Crystal record: NiWMo2 (Cmm2)

This crystal was built from TiWMo2 (Cmm2; itself made from W by substitution) by replacing Ti by Ni.

Method
We optimised the atoms and lattice with plane-wave PBEsol in Quantum ESPRESSO, keeping the symmetry. For comparison we relaxed it with the machine-learned potential MACE-MPA-0 and PBE (VASP).

Computing times, on virtual CPUs of a shared server
Method | k-points | One run
PBEsol (Quantum ESPRESSO) | 14×14×4 | 1.7 min on 8 CPUs
PBE (VASP) | 14×14×4 | not given
r2SCAN (GPAW) | 14×14×4 | not given
MACE-MPA-0 | n/a | under 1 s on 1 CPU
One run is the wall time to compute the 4-atom cell from scratch, at fixed geometry with those k-points, plus any analysis of its bands, orbitals and charges, which differs between methods.

The density of states is a broadened average over interpolated bands, and can be 20% or more from the value at the Fermi level itself. The properties listed below are for a state with no moment on Ni. The Fermi velocity is from interpolated bands, which at times puts it 10 to 20% too low.

Structure
The crystal is orthorhombic, Cmm2 (No. 35), with a = 3.214 Å, b = 4.217 Å, c = 8.378 Å. Its sites are Ni 2b (0, 1/2, 0.250); Mo 2a (0, 0, 0.483), 2b (0, 1/2, 0.750); W 2a (0, 0, 0.017).

Properties
Formation energy (eV/atom): PBEsol gives 0.056, MACE-MPA-0 gives 0.046, PBE gives 0.056
Volume per atom (Å³): PBEsol gives 14.20, MACE-MPA-0 gives 14.64, PBE gives 14.62
Bulk modulus (GPa): MACE-MPA-0 gives 289
Density of states at E_F (states/eV per atom): PBEsol gives 0.77, PBE gives 0.80
Mean Fermi velocity (10⁵ m/s): PBEsol gives 4.7, PBE gives 4.5

It has no band gap in PBEsol, and the states at the Fermi level are mainly Mo d and Ni d.

Stability
At 0 K, MACE-MPA-0 finds no imaginary vibration in a supercell of 64 atoms. In PBEsol it is unstable against its elements.